Relaxed structures: CdZn4O5

In CdZn4O5, one O atom in 15 (next to 2 Cd and 2 Zn) was replaced by N, S or As. All runs used one cell of 30 atoms, in which the atoms and the lattice relaxed.

CdZn4O5 (Imm2), relaxed in HSE06:
{"group": "Imm2", "cell": {"a": 3.286, "b": 16.588, "c": 4.655}, "sites": [["Cd", "2a", 0, 0, 0.0065], ["O", "2b", 0, 0.5, 0.1992], ["O", "4d", 0, 0.1099, 0.2621], ["O", "4d", 0, 0.2997, 0.259], ["Zn", "4d", 0, 0.2037, 0.001], ["Zn", "4d", 0, 0.395, 0.0003]]}

CdZn4O5 (Imm2), relaxed in PBEsol:
{"group": "Imm2", "cell": {"a": 3.266, "b": 16.516, "c": 4.635}, "sites": [["Cd", "2b", 0, 0.5, 0.0085], ["O", "2a", 0, 0, 0.197], ["O", "4d", 0, 0.2003, 0.2589], ["O", "4d", 0, 0.3894, 0.2627], ["Zn", "4d", 0, 0.1051, 0.0006], ["Zn", "4d", 0, 0.296, 0.0001]]}

CdZn4O5 (Imm2), relaxed in r2SCAN:
{"group": "Imm2", "cell": {"a": 3.272, "b": 16.559, "c": 4.635}, "sites": [["Cd", "2b", 0, 0.5, 0.0083], ["O", "2a", 0, 0, 0.1953], ["O", "4d", 0, 0.2004, 0.2593], ["O", "4d", 0, 0.3892, 0.2628], ["Zn", "4d", 0, 0.1053, 0.0007], ["Zn", "4d", 0, 0.2959, 0.0004]]}

CdZn4O5 (Imm2), relaxed in r2SCAN+D3(BJ)-ATM:
{"group": "Imm2", "cell": {"a": 3.265, "b": 16.528, "c": 4.622}, "sites": [["Cd", "2a", 0, 0, 0.0088], ["O", "2b", 0, 0.5, 0.1952], ["O", "4d", 0, 0.1109, 0.2627], ["O", "4d", 0, 0.2997, 0.2593], ["Zn", "4d", 0, 0.2041, 0.0003], ["Zn", "4d", 0, 0.3947, 0.0008]]}

CdZn4O5 (Imm2), relaxed in HISS:
{"group": "Imm2", "cell": {"a": 3.265, "b": 16.48, "c": 4.622}, "sites": [["Cd", "2b", 0, 0.5, 0.0064], ["O", "2a", 0, 0, 0.1992], ["O", "4d", 0, 0.2003, 0.259], ["O", "4d", 0, 0.3901, 0.262], ["Zn", "4d", 0, 0.1051, 0.0002], ["Zn", "4d", 0, 0.2963, 0.001]]}

N substituting for O (next to 2 Cd and 2 Zn) in CdZn4O5 (Imm2), 1 in 15, spin-polarized, relaxed in HSE06:
30
Lattice="3.2581 0 4.6792 -6.5198 0 4.6818 -1.629 -8.338 -2.3396" pbc="T T T"
O -1.648 -6.479 -1.127
Zn -3.245 -6.575 0.038
Zn -0.015 -3.401 -0.012
Cd -0.052 0 0.091
O -3.244 -4.986 1.22
O -0.011 -4.985 1.188
O -0.019 -1.859 1.213
Zn -4.89 -4.927 2.334
Zn 1.614 -4.937 2.327
Zn -1.614 -4.952 2.365
Zn -1.616 -1.762 2.377
N 1.628 0 3.173
O -1.572 0 3.308
O -4.877 -6.492 3.53
O 1.618 -3.353 3.527
O -4.896 -3.339 3.539
O -1.627 -6.507 3.6
O -1.615 -3.352 3.56
Zn -6.516 -6.567 4.659
Zn -3.28 -6.59 4.692
Zn -3.261 -3.411 4.674
Zn 0.015 -3.386 4.704
Cd -3.267 0 4.709
Cd 0.067 0 4.761
O -3.267 -4.999 5.879
O -3.248 -1.846 5.869
O 0.002 -1.831 5.939
Zn -4.887 -1.771 6.998
Zn -1.651 -1.748 7.032
O -1.693 0 7.979

N substituting for O (next to 2 Cd and 2 Zn) in CdZn4O5 (Imm2), 1 in 15, spin-polarized, relaxed in PBEsol:
30
Lattice="3.2417 0 4.6541 -6.4868 0 4.6566 -1.6208 -8.2816 -2.3271" pbc="T T T"
O -1.622 -6.429 -1.109
Zn 0.004 -6.562 0.009
Zn -3.233 -6.535 0.02
Zn -0.009 -3.383 -0.01
Cd -0.059 0 0.07
O -3.233 -4.956 1.207
O -0.005 -4.956 1.186
O -0.001 -1.853 1.218
Zn -4.867 -4.89 2.317
Zn -1.609 -4.914 2.34
Zn 1.611 -4.899 2.317
Zn -1.613 -1.747 2.347
Zn 1.625 -1.72 2.336
N 1.632 0 3.196
O -1.593 0 3.271
O -4.862 -6.434 3.525
O -4.871 -3.316 3.52
O -1.612 -3.326 3.534
O 1.616 -3.326 3.513
O -1.625 -6.455 3.572
Zn -3.246 -3.391 4.644
Zn -3.259 -6.546 4.663
Zn 0.012 -3.368 4.667
Cd -3.251 0 4.707
Cd 0.067 0 4.701
O -3.25 -4.966 5.847
O -3.241 -1.847 5.852
O -0.005 -1.826 5.899
Zn -1.638 -1.735 6.99
O -1.663 0 7.924

N substituting for O (next to 2 Cd and 2 Zn) in CdZn4O5 (Imm2), 1 in 15, spin-polarized, relaxed in r2SCAN:
30
Lattice="3.2436 0 4.6581 -6.4912 0 4.661 -1.6218 -8.3183 -2.3291" pbc="T T T"
O -1.634 -6.449 -1.116
Zn -3.231 -6.556 0.035
Zn -0.014 -3.4 -0.013
Cd -0.054 0 0.095
O -3.231 -4.974 1.214
O -0.009 -4.976 1.183
O -0.012 -1.869 1.213
Zn -4.87 -4.909 2.321
Zn 1.608 -4.918 2.316
Zn -1.606 -4.935 2.351
Zn -1.609 -1.762 2.364
N 1.626 0 3.16
O -1.571 0 3.271
O -4.86 -6.462 3.518
O -4.875 -3.331 3.523
O -1.609 -3.344 3.543
O 1.612 -3.342 3.512
O -1.622 -6.479 3.584
Zn -3.249 -3.409 4.65
Zn -6.486 -6.566 4.652
Zn -3.266 -6.571 4.671
Zn 0.016 -3.383 4.68
Cd -3.253 0 4.698
Cd 0.066 0 4.737
O -3.238 -1.856 5.847
O -3.254 -4.987 5.852
O 0 -1.839 5.913
Zn -4.864 -1.752 6.981
Zn -1.644 -1.747 7
O -1.684 0 7.925

N substituting for O (next to 2 Cd and 2 Zn) in CdZn4O5 (Imm2), 1 in 15, spin-polarized, relaxed in r2SCAN+D3(BJ)-ATM:
30
Lattice="3.2354 0 4.6459 -6.4749 0 4.6489 -1.6177 -8.303 -2.3229" pbc="T T T"
O -1.629 -6.436 -1.113
Zn -3.223 -6.544 0.036
Zn -0.014 -3.395 -0.014
Cd -0.056 0 0.096
O -3.222 -4.964 1.212
O -0.01 -4.968 1.179
O -0.012 -1.867 1.21
Zn -4.858 -4.898 2.314
Zn -1.602 -4.926 2.345
Zn 1.604 -4.908 2.309
Zn -1.605 -1.759 2.359
N 1.622 0 3.151
O -1.566 0 3.261
O -4.848 -6.449 3.507
O -4.863 -3.325 3.514
O -1.604 -3.339 3.535
O 1.608 -3.335 3.502
O -1.618 -6.466 3.575
Zn -6.469 -6.554 4.64
Zn -3.241 -3.405 4.636
Zn -3.258 -6.559 4.66
Zn 0.016 -3.377 4.668
Cd -3.245 0 4.687
Cd 0.068 0 4.727
O -3.246 -4.978 5.837
O -3.23 -1.854 5.83
O 0 -1.837 5.898
Zn -4.852 -1.749 6.963
Zn -1.64 -1.744 6.983
O -1.681 0 7.903

N substituting for O (next to 2 Cd and 2 Zn) in CdZn4O5 (Imm2), 1 in 15, spin-polarized, relaxed in HISS:
30
Lattice="3.2375 0 4.6471 -6.4782 0 4.6495 -1.6187 -8.284 -2.3236" pbc="T T T"
O -1.639 -6.437 -1.121
Zn -3.223 -6.532 0.039
Zn -0.016 -3.378 -0.013
Cd -0.047 0 0.094
O -3.223 -4.953 1.213
O -0.011 -4.952 1.18
O -0.021 -1.847 1.203
Zn -4.859 -4.895 2.319
Zn 1.603 -4.906 2.311
Zn -1.603 -4.919 2.35
Zn -1.605 -1.752 2.363
N 1.616 0 3.147
O -1.561 0 3.284
O -4.845 -6.451 3.504
O -4.865 -3.318 3.516
O -1.604 -3.331 3.537
O 1.607 -3.332 3.503
O -1.615 -6.464 3.575
Zn -6.474 -6.519 4.622
Zn -3.24 -3.389 4.642
Zn -3.259 -6.547 4.661
Zn 0.016 -3.365 4.674
Cd -3.245 0 4.673
Cd 0.061 0 4.735
O -3.246 -4.966 5.839
O -3.226 -1.833 5.827
O 0.004 -1.82 5.899
Zn -4.856 -1.765 6.946
Zn -1.64 -1.737 6.984
O -1.682 0 7.924

S substituting for O (next to 2 Cd and 2 Zn) in CdZn4O5 (Imm2), 1 in 15, relaxed in HSE06:
30
Lattice="3.3137 0 4.6446 -6.6302 0 4.6466 -1.6569 -8.4904 -2.3223" pbc="T T T"
O -1.675 -6.561 -1.105
Zn -3.317 -6.71 0.027
Zn -0.029 -3.425 -0.039
Cd 0.172 0 0.243
O -3.297 -5.079 1.189
O -0.016 -4.997 1.189
O -0.018 -1.93 1.217
Zn 1.628 -5.065 2.283
Zn -4.956 -4.997 2.277
Zn -1.659 -5.039 2.339
Zn -1.661 -1.781 2.349
S 1.686 0 3.217
O -1.691 0 3.252
O -4.937 -6.569 3.478
O 1.641 -3.494 3.512
O -4.986 -3.409 3.51
O -1.641 -3.411 3.511
O -1.679 -6.587 3.583
Zn -6.606 -6.442 4.535
Zn -3.299 -3.493 4.599
Zn -3.339 -6.708 4.68
Zn -0.002 -3.452 4.661
Cd -3.314 0 4.72
Cd -0.141 0 4.843
O -3.33 -5.081 5.832
O -3.28 -1.921 5.801
O -0.022 -1.903 5.906
Zn -4.95 -2.048 6.857
Zn -1.682 -1.782 7.002
O -1.627 0 7.9

S substituting for O (next to 2 Cd and 2 Zn) in CdZn4O5 (Imm2), 1 in 15, relaxed in PBEsol:
30
Lattice="3.2916 0 4.6235 -6.5859 0 4.6253 -1.6458 -8.4486 -2.3117" pbc="T T T"
O -1.666 -6.521 -1.097
Zn -3.296 -6.679 0.028
Cd 0.175 0 0.248
O -3.275 -5.056 1.18
O -0.019 -4.97 1.187
O -0.02 -1.928 1.215
Zn -4.924 -4.967 2.261
Zn -1.65 -5.011 2.325
Zn -1.65 -1.77 2.34
O -1.682 0 3.225
S 1.674 0 3.201
O -4.902 -6.527 3.464
O 1.627 -3.479 3.499
O -4.952 -3.392 3.491
O -1.629 -3.393 3.491
O -1.666 -6.544 3.568
Zn -6.561 -6.414 4.521
Zn -3.278 -3.482 4.572
Zn -6.611 -3.412 4.581
Zn -0.004 -3.438 4.637
Zn -3.317 -6.678 4.66
Cd -3.291 0 4.712
Cd -0.145 0 4.829
O -3.306 -5.056 5.803
O -3.257 -1.921 5.776
O -0.02 -1.904 5.88
Zn -4.915 -2.035 6.833
Zn -4.966 -5.036 6.893
Zn -1.672 -1.77 6.972
O -1.613 0 7.853

S substituting for O (next to 2 Cd and 2 Zn) in CdZn4O5 (Imm2), 1 in 15, relaxed in r2SCAN:
30
Lattice="3.3018 0 4.615 -6.6066 0 4.617 -1.6509 -8.4827 -2.3075" pbc="T T T"
O -1.67 -6.541 -1.096
Zn -3.304 -6.7 0.027
Cd 0.181 0 0.256
O -3.284 -5.075 1.18
O -0.018 -4.991 1.184
O -0.019 -1.941 1.212
Zn -4.938 -4.986 2.256
Zn -1.653 -5.029 2.322
Zn -1.653 -1.783 2.335
O -1.685 0 3.208
S 1.675 0 3.193
O -4.918 -6.551 3.456
O 1.632 -3.492 3.491
O -4.969 -3.408 3.487
O -1.633 -3.408 3.488
O -1.672 -6.565 3.565
Zn -6.581 -6.436 4.51
Zn -3.288 -3.497 4.564
Zn -0.002 -3.454 4.63
Zn -6.635 -3.428 4.574
Zn -3.329 -6.698 4.653
Cd -3.299 0 4.697
Cd -0.155 0 4.835
O -3.318 -5.075 5.795
O -3.267 -1.932 5.763
O -0.021 -1.918 5.873
Zn -4.93 -2.047 6.817
Zn -4.984 -5.054 6.881
Zn -1.678 -1.785 6.961
O -1.619 0 7.828

S substituting for O (next to 2 Cd and 2 Zn) in CdZn4O5 (Imm2), 1 in 15, relaxed in r2SCAN+D3(BJ)-ATM:
30
Lattice="3.2945 0 4.5981 -6.5921 0 4.6002 -1.6473 -8.4698 -2.299" pbc="T T T"
O -1.668 -6.53 -1.092
Zn -3.297 -6.69 0.029
Cd 0.182 0 0.258
O -3.276 -5.067 1.176
O -0.019 -4.982 1.179
O -0.02 -1.94 1.207
Zn -4.928 -4.976 2.246
Zn -1.649 -5.021 2.314
Zn -1.65 -1.78 2.328
O -1.681 0 3.195
S 1.672 0 3.18
O -4.906 -6.54 3.441
O 1.628 -3.487 3.478
O -4.958 -3.403 3.474
O -1.629 -3.403 3.475
O -1.668 -6.553 3.553
Zn -6.566 -6.426 4.493
Zn -3.28 -3.493 4.545
Zn -3.323 -6.688 4.638
Zn -6.621 -3.424 4.555
Zn -0.002 -3.448 4.613
Cd -3.292 0 4.684
Cd -0.155 0 4.821
O -3.259 -1.93 5.74
O -3.311 -5.067 5.773
O -0.021 -1.916 5.852
Zn -4.919 -2.044 6.792
Zn -4.974 -5.046 6.854
Zn -1.675 -1.781 6.937
O -1.615 0 7.798

S substituting for O (next to 2 Cd and 2 Zn) in CdZn4O5 (Imm2), 1 in 15, relaxed in HISS:
30
Lattice="3.2927 0 4.6136 -6.5884 0 4.6157 -1.6463 -8.4346 -2.3068" pbc="T T T"
O -1.663 -6.518 -1.098
Zn -3.295 -6.664 0.025
Zn -0.029 -3.403 -0.038
Cd 0.17 0 0.239
O -3.276 -5.046 1.182
O -0.016 -4.965 1.181
O -0.017 -1.917 1.208
Zn -4.925 -4.965 2.261
Zn -1.647 -5.006 2.324
Zn 1.617 -5.031 2.268
Zn -1.649 -1.771 2.332
O -1.681 0 3.229
S 1.672 0 3.199
O -4.906 -6.527 3.454
O 1.631 -3.47 3.488
O -4.955 -3.388 3.488
O -1.63 -3.389 3.489
O -1.669 -6.544 3.56
Zn -6.564 -6.401 4.505
Zn -3.319 -6.662 4.649
Zn -3.278 -3.47 4.568
Zn 0 -3.429 4.63
Cd -3.293 0 4.686
Cd -0.143 0 4.813
O -3.309 -5.047 5.795
O -3.259 -1.907 5.761
O -0.022 -1.891 5.867
Zn -4.918 -2.034 6.812
Zn -1.672 -1.772 6.956
O -1.617 0 7.847

As substituting for O (next to 2 Cd and 2 Zn) in CdZn4O5 (Imm2), 1 in 15, spin-polarized, relaxed in HSE06:
30
Lattice="3.274 0 4.6693 -6.5651 0 4.6814 -1.637 -8.5995 -2.3347" pbc="T T T"
O -1.686 -6.604 -1.109
Zn -0.051 -3.454 -0.058
Zn -3.274 -6.774 0.077
Cd 0.178 0 0.404
O -3.252 -5.125 1.204
O -0.034 -5.017 1.176
O -0.049 -1.995 1.225
Zn 1.586 -5.145 2.277
Zn -4.916 -5.038 2.269
Zn -1.632 -5.113 2.377
Zn -1.637 -1.825 2.412
As 1.734 0 3.119
O -1.609 0 3.309
O -4.871 -6.627 3.438
O 1.603 -3.582 3.511
O -4.958 -3.452 3.509
O -1.615 -3.475 3.539
O -1.664 -6.669 3.641
Zn -6.529 -6.432 4.534
Zn -3.279 -3.561 4.604
Zn -3.341 -6.792 4.713
Zn 0.005 -3.486 4.712
Cd -3.294 0 4.746
Cd -0.064 0 4.957
O -3.321 -5.148 5.843
O -3.234 -1.973 5.773
O -0.027 -1.93 5.976
Zn -4.892 -2.167 6.869
Zn -1.704 -1.808 7.047
O -1.699 0 7.959

As substituting for O (next to 2 Cd and 2 Zn) in CdZn4O5 (Imm2), 1 in 15, spin-polarized, relaxed in PBEsol:
30
Lattice="3.247 0 4.646 -6.519 0 4.6636 -1.6235 -8.5601 -2.323" pbc="T T T"
O -1.671 -6.563 -1.086
Zn -0.043 -3.439 -0.056
Zn -3.261 -6.749 0.08
Cd 0.206 0 0.44
O -3.233 -5.102 1.192
O -0.037 -4.989 1.181
O -0.047 -1.997 1.237
Zn 1.581 -5.121 2.267
Zn -4.889 -5.006 2.251
Zn -1.63 -5.09 2.366
Zn -1.638 -1.811 2.403
As 1.774 0 3.119
O -1.609 0 3.278
O -4.843 -6.584 3.417
O 1.587 -3.571 3.504
O -1.61 -3.458 3.515
O -4.929 -3.432 3.484
O -1.659 -6.633 3.617
Zn -6.474 -6.405 4.537
Zn -3.265 -3.555 4.574
Zn -3.323 -6.769 4.686
Zn -0.006 -3.47 4.689
Cd -3.272 0 4.739
Cd -0.052 0 4.907
O -3.219 -1.976 5.74
O -3.306 -5.128 5.807
O -0.035 -1.927 5.94
Zn -4.851 -2.155 6.86
Zn -1.699 -1.791 7.009
O -1.699 0 7.908

As substituting for O (next to 2 Cd and 2 Zn) in CdZn4O5 (Imm2), 1 in 15, spin-polarized, relaxed in r2SCAN:
30
Lattice="3.2635 0 4.6357 -6.5479 0 4.6504 -1.6317 -8.5925 -2.3179" pbc="T T T"
O -1.68 -6.586 -1.099
Zn -0.05 -3.459 -0.061
Zn -3.266 -6.767 0.077
Cd 0.202 0 0.418
O -3.243 -5.122 1.194
O -0.038 -5.013 1.168
O -0.049 -2.006 1.219
Zn -4.905 -5.027 2.247
Zn 1.582 -5.134 2.256
Zn -1.628 -5.106 2.36
Zn -1.634 -1.826 2.394
As 1.731 0 3.121
O -1.606 0 3.258
O -4.86 -6.611 3.412
O 1.594 -3.58 3.486
O -4.947 -3.45 3.482
O -1.611 -3.471 3.512
O -1.663 -6.646 3.619
Zn -6.509 -6.439 4.515
Zn -3.273 -3.565 4.565
Zn -3.335 -6.783 4.682
Zn 0.003 -3.487 4.677
Cd -3.279 0 4.719
Cd -0.082 0 4.941
O -3.228 -1.982 5.73
O -3.315 -5.142 5.8
O -0.031 -1.946 5.937
Zn -4.877 -2.153 6.833
Zn -1.704 -1.809 6.999
O -1.686 0 7.877

As substituting for O (next to 2 Cd and 2 Zn) in CdZn4O5 (Imm2), 1 in 15, spin-polarized, relaxed in r2SCAN+D3(BJ)-ATM:
30
Lattice="3.2551 0 4.6205 -6.5303 0 4.6346 -1.6276 -8.5781 -2.3103" pbc="T T T"
O -1.676 -6.574 -1.095
Zn -0.05 -3.453 -0.062
Zn -3.256 -6.756 0.08
Cd 0.198 0 0.42
O -3.232 -5.112 1.19
O -0.039 -5.004 1.164
O -0.049 -2.004 1.215
Zn 1.577 -5.125 2.248
Zn -4.892 -5.017 2.236
Zn -1.623 -5.098 2.353
Zn -1.628 -1.822 2.39
As 1.725 0 3.108
O -1.601 0 3.248
O -4.846 -6.599 3.397
O 1.589 -3.574 3.474
O -1.605 -3.466 3.5
O -4.935 -3.445 3.469
O -1.658 -6.635 3.609
Zn -6.49 -6.427 4.498
Zn -3.265 -3.562 4.547
Zn -3.328 -6.774 4.667
Zn 0.005 -3.48 4.664
Cd -3.27 0 4.706
Cd -0.079 0 4.928
O -3.218 -1.979 5.707
O -3.307 -5.134 5.779
O -0.03 -1.943 5.919
Zn -4.862 -2.151 6.808
Zn -1.7 -1.804 6.978
O -1.683 0 7.851

As substituting for O (next to 2 Cd and 2 Zn) in CdZn4O5 (Imm2), 1 in 15, spin-polarized, relaxed in HISS:
30
Lattice="3.2565 0 4.6398 -6.5293 0 4.6513 -1.6282 -8.5413 -2.3199" pbc="T T T"
O -1.677 -6.561 -1.109
Zn -0.053 -3.433 -0.06
Zn -3.251 -6.727 0.075
Cd 0.175 0 0.389
O -3.232 -5.091 1.2
O -0.034 -4.986 1.165
O -0.049 -1.981 1.21
Zn 1.575 -5.108 2.26
Zn -4.887 -5.007 2.256
Zn -1.62 -5.078 2.364
Zn -1.623 -1.814 2.395
As 1.705 0 3.104
O -1.594 0 3.288
O -4.844 -6.586 3.419
O 1.594 -3.555 3.485
O -1.604 -3.45 3.52
O -4.93 -3.43 3.489
O -1.654 -6.623 3.621
Zn -6.497 -6.392 4.501
Zn -3.259 -3.534 4.576
Zn -3.322 -6.743 4.685
Zn 0.009 -3.463 4.684
Cd -3.272 0 4.707
Cd -0.073 0 4.938
O -3.216 -1.955 5.739
O -3.301 -5.111 5.809
O -0.026 -1.918 5.941
Zn -4.869 -2.149 6.821
Zn -1.693 -1.798 7.005
O -1.683 0 7.91
